Relaxed structures: Rh2CuGe

In Rh2CuGe, every Ge atom was replaced by Al, Sn or Pb. Each began in the structure of Rh2CuGe, and the atoms and the lattice relaxed within its symmetry.

Rh2CuGe (Fm-3m), relaxed in optB86b-vdW (VASP):
{"group": "Fm-3m", "cell": {"a": 5.964}, "sites": [["Cu", "4a", 0, 0, 0], ["Ge", "4b", 0, 0, 0.5], ["Rh", "8c", 0.25, 0.25, 0.25]]}

Rh2CuGe (Fm-3m), relaxed in rMS-RPBEl (VASP):
{"group": "Fm-3m", "cell": {"a": 5.934}, "sites": [["Cu", "4a", 0, 0, 0], ["Ge", "4b", 0, 0, 0.5], ["Rh", "8c", 0.25, 0.25, 0.25]]}

Rh2CuGe (Fm-3m), relaxed in SCAN (VASP):
{"group": "Fm-3m", "cell": {"a": 5.908}, "sites": [["Cu", "4a", 0, 0, 0], ["Ge", "4b", 0, 0, 0.5], ["Rh", "8c", 0.25, 0.25, 0.25]]}

Rh2CuGe (Fm-3m), relaxed in HSEsol+SOC (our DFT code):
{"group": "Fm-3m", "cell": {"a": 5.871}, "sites": [["Cu", "4a", 0, 0, 0], ["Ge", "4b", 0, 0, 0.5], ["Rh", "8c", 0.25, 0.25, 0.25]]}

Rh2CuAl (Fm-3m), relaxed in rMS-RPBEl (VASP):
{"group": "Fm-3m", "cell": {"a": 5.928}, "sites": [["Al", "4b", 0, 0, 0.5], ["Cu", "4a", 0, 0, 0], ["Rh", "8c", 0.25, 0.25, 0.25]]}

Rh2CuAl (Fm-3m), relaxed in SCAN (VASP):
{"group": "Fm-3m", "cell": {"a": 5.886}, "sites": [["Al", "4b", 0, 0, 0.5], ["Cu", "4a", 0, 0, 0], ["Rh", "8c", 0.25, 0.25, 0.25]]}

Rh2CuAl (Fm-3m), relaxed in HSEsol+SOC (our DFT code):
{"group": "Fm-3m", "cell": {"a": 5.868}, "sites": [["Al", "4b", 0, 0, 0.5], ["Cu", "4a", 0, 0, 0], ["Rh", "8c", 0.25, 0.25, 0.25]]}

Rh2CuSn (Fm-3m), relaxed in rMS-RPBEl (VASP):
{"group": "Fm-3m", "cell": {"a": 6.155}, "sites": [["Cu", "4a", 0, 0, 0], ["Rh", "8c", 0.25, 0.25, 0.25], ["Sn", "4b", 0, 0, 0.5]]}

Rh2CuSn (Fm-3m), relaxed in SCAN (VASP):
{"group": "Fm-3m", "cell": {"a": 6.126}, "sites": [["Cu", "4a", 0, 0, 0], ["Rh", "8c", 0.25, 0.25, 0.25], ["Sn", "4b", 0, 0, 0.5]]}

Rh2CuSn (Fm-3m), relaxed in HSEsol+SOC (our DFT code):
{"group": "Fm-3m", "cell": {"a": 6.09}, "sites": [["Cu", "4a", 0, 0, 0], ["Rh", "8c", 0.25, 0.25, 0.25], ["Sn", "4b", 0, 0, 0.5]]}

Rh2CuPb (Fm-3m), relaxed in r2SCAN (our DFT code):
{"group": "Fm-3m", "cell": {"a": 6.26}, "sites": [["Cu", "4a", 0, 0, 0], ["Pb", "4b", 0, 0, 0.5], ["Rh", "8c", 0.25, 0.25, 0.25]]}

Rh2CuPb (Fm-3m), relaxed in PBEsol (our DFT code):
{"group": "Fm-3m", "cell": {"a": 6.228}, "sites": [["Cu", "4a", 0, 0, 0], ["Pb", "4b", 0, 0, 0.5], ["Rh", "8c", 0.25, 0.25, 0.25]]}

Rh2CuPb (Fm-3m), relaxed in optB86b-vdW (VASP):
{"group": "Fm-3m", "cell": {"a": 6.265}, "sites": [["Cu", "4a", 0, 0, 0], ["Pb", "4b", 0, 0, 0.5], ["Rh", "8c", 0.25, 0.25, 0.25]]}

Rh2CuPb (Fm-3m), relaxed in rMS-RPBEl (VASP):
{"group": "Fm-3m", "cell": {"a": 6.263}, "sites": [["Cu", "4a", 0, 0, 0], ["Pb", "4b", 0, 0, 0.5], ["Rh", "8c", 0.25, 0.25, 0.25]]}

Rh2CuPb (Fm-3m), relaxed in SCAN (VASP):
{"group": "Fm-3m", "cell": {"a": 6.228}, "sites": [["Cu", "4a", 0, 0, 0], ["Pb", "4b", 0, 0, 0.5], ["Rh", "8c", 0.25, 0.25, 0.25]]}

Rh2CuPb (Fm-3m), relaxed in HSE06 (our DFT code):
{"group": "Fm-3m", "cell": {"a": 6.247}, "sites": [["Cu", "4a", 0, 0, 0], ["Pb", "4b", 0, 0, 0.5], ["Rh", "8c", 0.25, 0.25, 0.25]]}

Rh2CuPb (Fm-3m), relaxed in HSEsol+SOC (our DFT code):
{"group": "Fm-3m", "cell": {"a": 6.184}, "sites": [["Cu", "4a", 0, 0, 0], ["Pb", "4b", 0, 0, 0.5], ["Rh", "8c", 0.25, 0.25, 0.25]]}

Rh2CuSn (Fm-3m), held on the lattice of Rh2CuGe, relaxed in rMS-RPBEl (VASP):
{"group": "Fm-3m", "cell": {"a": 5.933}, "sites": [["Cu", "4a", 0, 0, 0], ["Rh", "8c", 0.25, 0.25, 0.25], ["Sn", "4b", 0, 0, 0.5]]}

Rh2CuSn (Fm-3m), held on the lattice of Rh2CuGe, relaxed in SCAN (VASP):
{"group": "Fm-3m", "cell": {"a": 5.908}, "sites": [["Cu", "4a", 0, 0, 0], ["Rh", "8c", 0.25, 0.25, 0.25], ["Sn", "4b", 0, 0, 0.5]]}

Rh2CuSn (Fm-3m), held on the lattice of Rh2CuGe, relaxed in HSE06 (our DFT code):
{"group": "Fm-3m", "cell": {"a": 5.921}, "sites": [["Cu", "4a", 0, 0, 0], ["Rh", "8c", 0.25, 0.25, 0.25], ["Sn", "4b", 0, 0, 0.5]]}

Rh2CuSn (Fm-3m), held on the lattice of Rh2CuGe, relaxed in HSEsol+SOC (our DFT code):
{"group": "Fm-3m", "cell": {"a": 5.871}, "sites": [["Cu", "4a", 0, 0, 0], ["Rh", "8c", 0.25, 0.25, 0.25], ["Sn", "4b", 0, 0, 0.5]]}
